Relaxed structures: Cu2GeTe3

One point defect at a time was put into Cu2GeTe3: Te vacancy (site 3 of 3); H interstitial. The perfect cell has 36 atoms. Its lattice was held, and the atoms relaxed.

A neutral Te vacancy (site 3 of 3) in Cu2GeTe3 (Cc), 36-atom cell, relaxed in r2SCAN:
35
Lattice="1.2263 -6.3439 6.9322 1.2263 6.3439 6.9322 -9.7442 0 6.9446" pbc="T T T"
Cu -1.248 -1.056 3.452
Te -2.296 1.08 4.376
Cu 1.147 -5.233 6.906
Cu -2.329 -3.183 6.945
Cu -2.461 1.065 6.929
Cu 1.219 3.14 6.951
Ge -6.002 -1.106 7.098
Te 0.076 -3.09 7.794
Te -3.487 -1.088 7.838
Te -0.007 1.04 7.756
Te -7.39 1.098 7.828
Te 0.138 5.292 7.828
Te -3.603 3.135 7.933
Cu 0.06 -3.179 10.333
Cu -3.617 -1.106 10.388
Ge 0.074 1.088 10.435
Ge -3.562 -5.236 10.543
Cu -7.289 -3.068 10.462
Ge -7.25 1.053 10.549
Cu -3.551 3.121 10.48
Te -1.204 -1.144 11.247
Te -4.894 -3.111 11.333
Te -4.732 1.004 11.297
Te -8.554 3.184 11.333
Te -1.164 3.203 11.334
Te -4.816 5.191 11.315
Te -8.594 -1.076 11.399
Cu -4.53 -3.649 13.743
Cu -4.646 1.513 13.733
Ge -1.107 -1.101 13.957
Ge -8.013 -1.049 14.133
Te -2.399 1.122 14.761
Te -6.153 3.157 14.852
Cu -6.058 -1.059 17.906
Te -7.18 1.127 18.213

A neutral Te vacancy (site 3 of 3) in Cu2GeTe3 (Cc), 36-atom cell, relaxed in PBEsol:
35
Lattice="1.2123 -6.2913 6.8785 1.2123 6.2913 6.8785 -9.6805 0 6.8992" pbc="T T T"
Cu -1.246 -1.047 3.422
Te -2.255 1.075 4.347
Cu 1.123 -5.195 6.855
Cu -2.316 -3.169 6.895
Cu -2.453 1.046 6.868
Cu 1.202 3.107 6.894
Ge -5.966 -1.107 7.051
Te 0.066 -3.071 7.737
Te -0.022 1.03 7.669
Te -3.442 -1.088 7.787
Te -7.363 1.096 7.756
Te 0.152 5.242 7.775
Te -3.581 3.077 7.885
Cu 0.061 -3.151 10.253
Cu -3.595 -1.092 10.309
Ge 0.066 1.081 10.348
Cu -7.25 -3.026 10.395
Cu -3.53 3.103 10.404
Ge -3.545 -5.181 10.47
Ge -7.206 1.044 10.468
Te -1.208 -1.151 11.148
Te -4.684 1.001 11.215
Te -4.791 5.138 11.225
Te -4.882 -3.052 11.26
Te -8.563 -1.074 11.33
Te -8.508 3.177 11.261
Te -1.169 3.197 11.257
Cu -4.507 -3.63 13.638
Cu -4.64 1.497 13.634
Ge -1.111 -1.1 13.848
Ge -7.951 -1.033 14.037
Te -2.401 1.121 14.639
Te -6.142 3.107 14.762
Cu -6.027 -1.037 17.772
Te -7.128 1.135 18.098

A neutral H interstitial in Cu2GeTe3 (Cc), 36-atom cell, relaxed in r2SCAN:
37
Lattice="1.2263 -6.3439 6.9322 1.2263 6.3439 6.9322 -9.7442 0 6.9446" pbc="T T T"
Cu -1.172 -1.04 3.481
Te -2.284 1.063 4.39
Cu 1.189 -5.276 6.852
Cu -2.351 1.051 6.949
Cu -2.318 -3.15 7.048
Ge -5.945 -1.081 7.08
Te 0.143 1.16 7.613
Te -7.331 1.11 7.802
Te 0.076 -3.206 7.904
Te -3.458 -1.044 7.933
Te 0.211 5.263 7.863
Te -3.595 3.077 7.959
H -1.916 0.949 9.676
Ge -0.49 1.105 10.32
Cu -7.287 -3.275 10.448
Ge -3.552 -5.244 10.523
Cu 0.133 -3.199 10.453
Cu -3.652 -1.114 10.505
Ge -7.177 1.101 10.522
Cu -3.58 3.264 10.513
Te -8.488 -1.153 11.256
Te -4.677 1.084 11.325
Te -8.439 3.271 11.287
Te -4.935 5.275 11.293
Te -4.899 -3.167 11.37
Te -1.234 -1.264 11.427
Te -1.213 3.356 11.454
Cu -8.324 3.228 13.818
Cu -4.737 -3.22 13.918
Cu -4.821 1.063 13.873
Ge -8.369 -1.093 13.955
Ge -1.076 -1.155 14.064
Te -2.391 1.117 14.746
Te -5.874 -1.078 14.763
Te -5.997 3.126 14.821
Cu -6.137 -0.93 17.306
Te -7.417 1.072 18.177

A neutral H interstitial in Cu2GeTe3 (Cc), 36-atom cell, relaxed in PBEsol:
37
Lattice="1.2123 -6.2913 6.8785 1.2123 6.2913 6.8785 -9.6805 0 6.8992" pbc="T T T"
Cu -1.166 -1.027 3.453
Te -2.248 1.053 4.379
Cu 1.178 -5.241 6.795
Cu -2.337 1.042 6.912
Cu -2.3 -3.127 6.997
Ge -5.902 -1.073 7.026
Te 0.133 1.167 7.547
Te -7.301 1.113 7.728
Te 0.229 5.217 7.811
Te 0.064 -3.211 7.857
Te -3.41 -1.038 7.891
Te -3.583 3.028 7.913
H -1.973 0.947 9.577
Ge -0.515 1.097 10.225
Ge -3.534 -5.195 10.443
Cu -7.24 -3.25 10.382
Cu 0.134 -3.181 10.377
Cu -3.63 -1.099 10.428
Ge -7.13 1.093 10.442
Cu -3.563 3.248 10.436
Te -8.446 -1.16 11.166
Te -4.623 1.082 11.247
Te -8.389 3.268 11.219
Te -4.93 5.225 11.194
Te -4.884 -3.116 11.299
Te -1.239 -1.275 11.318
Te -1.222 3.349 11.376
Cu -8.261 3.203 13.723
Cu -4.71 -3.2 13.82
Cu -4.796 1.05 13.766
Ge -8.317 -1.095 13.857
Ge -1.077 -1.148 13.954
Te -2.394 1.123 14.619
Te -5.818 -1.072 14.665
Te -5.965 3.079 14.728
Cu -6.114 -0.909 17.175
Te -7.395 1.068 18.045
